Computed properties of K8Sb5P (Cm)

K8Sb5P was built from K4As3 (Cmcm; itself made from K4P3 by substitution) by replacing As by Sb, then replacing 16.7% of the Sb by P in an ordered pattern.

PBE: plane-wave DFT (VASP), gave the structure
PET-MAD-S 1.6: machine-learned potential, relaxed for itself

Computing times, on virtual CPUs of a shared server
Method | k-points | One run
PBE (VASP) | 7×7×2 | 3.8 min on 8 CPUs
r2SCAN+D3(BJ) (VASP) | 7×7×2 | 19 min on 12 CPUs
PET-MAD-S 1.6 | n/a | under 1 s on 1 CPU
One run is the wall time to compute the 14-atom cell from scratch, at fixed geometry with those k-points, plus any analysis of its bands, orbitals and charges, which differs between methods.

The density of states is a broadened average over interpolated bands, and can be 20% or more from the value at the Fermi level itself. The formation energy's elemental references include orthorhombic P.

The crystal is monoclinic (Cm). Its primitive cell in extended XYZ format, in Å:
14
Lattice="2.6785 -6.1938 -0.0037 2.6785 6.1938 0.0037 0 0.0103 16.7477" pbc="T T T"
K 2.679 3.778 1.816
K 2.679 -3.699 14.885
K 2.679 3.724 6.745
K 2.679 -3.8 10.131
K 2.679 0.323 4.252
K 2.679 -0.254 12.425
K 2.679 0.023 16.718
K 2.679 -0.244 8.495
P 2.679 4.914 10.278
Sb 2.679 -4.907 6.627
Sb 2.679 -4.867 1.888
Sb 2.679 4.945 14.756
Sb 2.679 -3.336 4.27
Sb 2.679 3.477 12.322

At 0 K, PET-MAD-S 1.6 finds no imaginary vibration in a supercell of 56 atoms. Its PBE energy of mixing from K4Sb3 and K4P3 in the Cmcm structure is +16 meV/atom.

Method | Formation energy (eV/atom) | Volume per atom (Å³) | Bulk modulus (GPa) | Density of states within 0.4 eV of E_F (states/eV per atom)
PBE | −0.407 | 39.69 | n/a | 0.30
PET-MAD-S 1.6 | −0.558 | 38.24 | 16 | n/a

It has no band gap in PBE, and the states at the Fermi level are mainly Sb p.